Relaxed structures: SbI3

In SbI3, one I atom in 24 was replaced by Se or Te. All runs used one cell of 32 atoms, in which the atoms and the lattice relaxed.

Se substituting for I in SbI3 (R-3), 1 in 24, relaxed in r2SCAN+D3(BJ) (VASP):
32
Lattice="0.044 8.5159 6.9362 -7.3615 -4.2446 6.8715 7.4465 -4.2428 6.9652" pbc="T T T"
Sb 0.114 -0.009 3.406
I 1.227 -2.119 5.219
I -2.422 0.025 5.227
I 1.248 2.089 5.261
I -4.918 -4.229 8.538
I 2.508 -4.193 8.612
I -1.185 -2.088 8.611
I 6.209 -2.127 8.624
I -4.851 0.005 8.573
I 2.591 0.005 8.631
I -1.168 2.151 8.599
I 2.487 4.237 8.608
I -1.17 6.356 8.626
Sb 0.062 -4.197 10.404
Sb 3.802 -2.139 10.405
Sb 3.781 2.168 10.435
Sb 0.049 4.224 10.363
Sb -3.563 -1.902 10.494
Sb -3.583 1.932 10.529
Se -2.592 0.013 11.986
I 1.275 -6.335 12.146
I -6.11 2.117 12.11
I -2.353 -4.095 12.218
I 1.292 -2.124 12.168
I 4.969 0.027 12.191
I 1.318 2.133 12.163
I -2.368 4.093 12.24
I 4.999 4.225 12.213
I -1.14 -2.007 15.474
I 2.504 0.03 15.503
I -1.127 2.15 15.562
Sb 0.179 0.039 17.227

Se substituting for I in SbI3 (R-3), 1 in 24, relaxed in rev-vdW-DF2 (VASP):
32
Lattice="0.0408 8.5047 6.8451 -7.3425 -4.2406 6.7864 7.4319 -4.2451 6.88" pbc="T T T"
Sb 0.102 0.005 3.363
I 1.266 -2.119 5.18
I -2.431 -0.012 5.187
I 1.221 2.118 5.234
I -4.865 -4.228 8.414
I -4.872 0.011 8.449
I 2.527 -4.233 8.466
I -1.162 -2.07 8.468
I 6.216 -2.098 8.49
I 2.537 -0.008 8.493
I -1.158 2.116 8.46
I 2.51 4.256 8.452
I -1.199 6.359 8.481
Sb 0.054 4.228 10.236
Sb 0.055 -4.216 10.253
Sb 3.779 -2.144 10.283
Sb 3.764 2.157 10.287
Sb -3.549 -1.907 10.378
Sb -3.563 1.937 10.399
Se -2.543 0.015 11.903
I 1.308 -6.343 12.025
I 1.267 -2.105 12.045
I -6.123 2.093 11.998
I 1.285 2.101 12.038
I -2.373 -4.161 12.079
I 4.988 0.02 12.066
I -2.378 4.167 12.099
I 4.973 4.251 12.076
I -1.129 -2.05 15.241
I 2.545 0.021 15.293
I -1.151 2.129 15.321
Sb 0.182 0.015 17.028

Te substituting for I in SbI3 (R-3), 1 in 24, spin-polarized, relaxed in r2SCAN+D3(BJ) (VASP):
32
Lattice="0.0734 8.5973 6.917 -7.3638 -4.2733 6.8053 7.5234 -4.2806 6.9743" pbc="T T T"
Sb 0.083 -0.043 3.395
I 1.256 -2.149 5.167
I -2.416 0.029 5.184
I 1.257 2.08 5.248
I -4.881 -4.252 8.462
I 2.631 4.249 8.488
I 2.587 -4.206 8.595
I 6.281 -2.165 8.619
I -1.119 -2.046 8.647
I -4.83 0.023 8.57
I 2.664 -0.008 8.613
I -1.092 2.138 8.596
I -1.107 6.415 8.562
Sb 0.111 4.266 10.307
Sb 0.122 -4.21 10.38
Sb -3.609 -2.073 10.392
Sb 3.872 -2.144 10.367
Sb -3.619 2.08 10.386
Sb 3.874 2.175 10.395
I 1.331 -6.383 12.098
I -2.343 -4.22 12.12
I -6.041 2.199 12.061
I 1.348 2.178 12.112
I -2.283 4.276 12.09
I 1.338 -2.153 12.156
Te -2.55 0.034 12.211
I 5.049 0.044 12.156
I 5.046 4.259 12.175
I -1.021 -2.069 15.461
I 2.593 0.073 15.455
I -1.042 2.2 15.501
Sb 0.237 0.096 17.175

Te substituting for I in SbI3 (R-3), 1 in 24, spin-polarized, relaxed in rev-vdW-DF2 (VASP):
32
Lattice="0.0756 8.5795 6.8347 -7.3366 -4.2677 6.7256 7.4979 -4.2735 6.8961" pbc="T T T"
Sb 0.089 -0.023 3.334
I 1.292 -2.151 5.125
I -2.421 -0.005 5.146
I 1.213 2.1 5.218
I -4.821 -4.252 8.333
I 2.642 4.262 8.317
I -1.133 6.399 8.42
I 2.591 -4.236 8.457
I 6.282 -2.138 8.483
I -1.103 -2.021 8.517
I -4.836 0.022 8.456
I 2.607 -0.012 8.485
I -1.091 2.116 8.458
Sb 0.108 -4.224 10.247
Sb 0.123 4.271 10.177
Sb 3.841 -2.155 10.255
Sb -3.579 -2.045 10.308
Sb -3.583 2.065 10.291
Sb 3.855 2.157 10.267
I 1.369 -6.379 11.987
I -2.348 -4.254 12.02
I 1.327 -2.125 12.048
I 5.059 0.041 12.04
I 1.321 2.144 11.998
I -6.058 2.179 11.954
I -2.278 4.312 11.981
Te -2.5 0.037 12.147
I 5.019 4.278 12.055
I -0.998 -2.107 15.249
I 2.626 0.077 15.255
I -1.072 2.202 15.288
Sb 0.249 0.077 16.987
